Relaxed structures: Ba5Sb3

One point defect at a time was put into Ba5Sb3: Sb vacancy; Ba vacancy (14-fold site); Sb interstitial. The perfect cell has 32 atoms. Its lattice was held, and the atoms relaxed.

Ba5Sb3 (P63/mcm), relaxed in r2SCAN (VASP):
{"group": "P6_3/mcm", "cell": {"a": 10.116, "c": 7.866}, "sites": [["Ba", "4d", "1/3", "2/3", 0], ["Ba", "6g", 0, 0.2607, 0.25], ["Sb", "6g", 0, 0.3887, 0.75]]}

Ba5Sb3 (P63/mcm), relaxed in PBEsol (VASP):
{"group": "P6_3/mcm", "cell": {"a": 9.988, "c": 7.62}, "sites": [["Ba", "4d", "1/3", "2/3", 0], ["Ba", "6g", 0, 0.263, 0.25], ["Sb", "6g", 0, 0.3878, 0.75]]}

A neutral Sb vacancy in Ba5Sb3 (P63/mcm), 32-atom cell, relaxed in r2SCAN (VASP):
{"group": "Amm2", "cell": {"a": 15.731, "b": 17.521, "c": 10.116}, "sites": [["Ba", "2a", 0, 0, 0.2617], ["Ba", "2b", 0.5, 0, 0.2542], ["Ba", "4c", 0.2635, 0, 0.7454], ["Ba", "4d", 0, 0.128, 0.8696], ["Ba", "4e", 0.5, 0.1297, 0.8721], ["Ba", "8f", 0.1278, 0.1728, 0.4983], ["Ba", "8f", 0.249, 0.1271, 0.1289], ["Ba", "8f", 0.375, 0.1671, 0.4986], ["Sb", "2b", 0.5, 0, 0.6086], ["Sb", "4c", 0.2404, 0, 0.396], ["Sb", "4d", 0, 0.1943, 0.193], ["Sb", "4e", 0.5, 0.1952, 0.1953], ["Sb", "8f", 0.2501, 0.1954, 0.8042]]}

A neutral Sb vacancy in Ba5Sb3 (P63/mcm), 32-atom cell, relaxed in PBEsol (VASP):
{"group": "Amm2", "cell": {"a": 15.241, "b": 17.3, "c": 9.988}, "sites": [["Ba", "2a", 0, 0, 0.2659], ["Ba", "2b", 0.5, 0, 0.2596], ["Ba", "4c", 0.2646, 0, 0.7423], ["Ba", "4d", 0, 0.1294, 0.8665], ["Ba", "4e", 0.5, 0.1316, 0.8705], ["Ba", "8f", 0.1279, 0.1736, 0.4983], ["Ba", "8f", 0.249, 0.1288, 0.1307], ["Ba", "8f", 0.3748, 0.1672, 0.4988], ["Sb", "2b", 0.5, 0, 0.6112], ["Sb", "4c", 0.2414, 0, 0.3946], ["Sb", "4d", 0, 0.1931, 0.1918], ["Sb", "4e", 0.5, 0.1944, 0.1945], ["Sb", "8f", 0.25, 0.1944, 0.8049]]}

A neutral Ba vacancy (14-fold site) in Ba5Sb3 (P63/mcm), 32-atom cell, relaxed in r2SCAN (VASP):
{"group": "P312", "cell": {"a": 10.116, "c": 15.731}, "sites": [["Ba", "1d", "1/3", "2/3", 0.5], ["Ba", "1e", "2/3", "1/3", 0], ["Ba", "1f", "2/3", "1/3", 0.5], ["Ba", "2h", "1/3", "2/3", 0.2372], ["Ba", "2i", "2/3", "1/3", 0.251], ["Ba", "6l", 0.0152, 0.298, 0.1053], ["Ba", "6l", 0.2663, 0.0006, 0.628], ["Sb", "6l", 0.0031, 0.3885, 0.3743], ["Sb", "6l", 0.3772, 0.0183, 0.8702]]}

A neutral Ba vacancy (14-fold site) in Ba5Sb3 (P63/mcm), 32-atom cell, relaxed in PBEsol (VASP):
{"group": "P312", "cell": {"a": 9.988, "c": 15.241}, "sites": [["Ba", "1d", "1/3", "2/3", 0.5], ["Ba", "1e", "2/3", "1/3", 0], ["Ba", "1f", "2/3", "1/3", 0.5], ["Ba", "2h", "1/3", "2/3", 0.2352], ["Ba", "2i", "2/3", "1/3", 0.2517], ["Ba", "6l", 0.0146, 0.2978, 0.1077], ["Ba", "6l", 0.2674, 0.0005, 0.6294], ["Sb", "6l", 0.0034, 0.3883, 0.3739], ["Sb", "6l", 0.3773, 0.0181, 0.8697]]}

A neutral Sb interstitial in Ba5Sb3 (P63/mcm), 32-atom cell, relaxed in r2SCAN (VASP):
{"group": "P-31m", "cell": {"a": 10.116, "c": 15.731}, "sites": [["Ba", "2c", "1/3", "2/3", 0], ["Ba", "2d", "1/3", "2/3", 0.5], ["Ba", "4h", "1/3", "2/3", 0.2494], ["Ba", "6k", 0, 0.2613, 0.8774], ["Ba", "6k", 0, 0.2743, 0.3779], ["Sb", "1a", 0, 0, 0], ["Sb", "6k", 0, 0.379, 0.6194], ["Sb", "6k", 0, 0.3933, 0.1329]]}

A neutral Sb interstitial in Ba5Sb3 (P63/mcm), 32-atom cell, relaxed in PBEsol (VASP):
{"group": "P-31m", "cell": {"a": 9.988, "c": 15.241}, "sites": [["Ba", "2c", "1/3", "2/3", 0], ["Ba", "2d", "1/3", "2/3", 0.5], ["Ba", "4h", "1/3", "2/3", 0.2495], ["Ba", "6k", 0, 0.2636, 0.877], ["Ba", "6k", 0, 0.2744, 0.376], ["Sb", "1a", 0, 0, 0], ["Sb", "6k", 0, 0.3797, 0.6202], ["Sb", "6k", 0, 0.3914, 0.1313]]}
